Relaxed structures: GaBN2

In GaBN2, a fraction x of the Ga atoms was replaced by Al. Every composition used one cell of 12 atoms with 3 of these sites, and the atoms and the lattice relaxed.

Al2GaB3N6 (Cm), relaxed in PBEsol (VASP):
{"group": "Cm", "cell": {"a": 4.946, "b": 8.566, "c": 4.987, "beta": 109.3}, "sites": [["Al", "4b", 0.0005, 0.3335, 0.0013], ["B", "2a", 0.497, 0, 0.4864], ["B", "4b", 0.4947, 0.3326, 0.4864], ["Ga", "2a", 0.4995, 0.5, 0.9988], ["N", "2a", 0.3643, 0.5, 0.5921], ["N", "2a", 0.3956, 0, 0.1655], ["N", "4b", 0.3667, 0.1665, 0.6005], ["N", "4b", 0.3849, 0.3293, 0.1653]]}
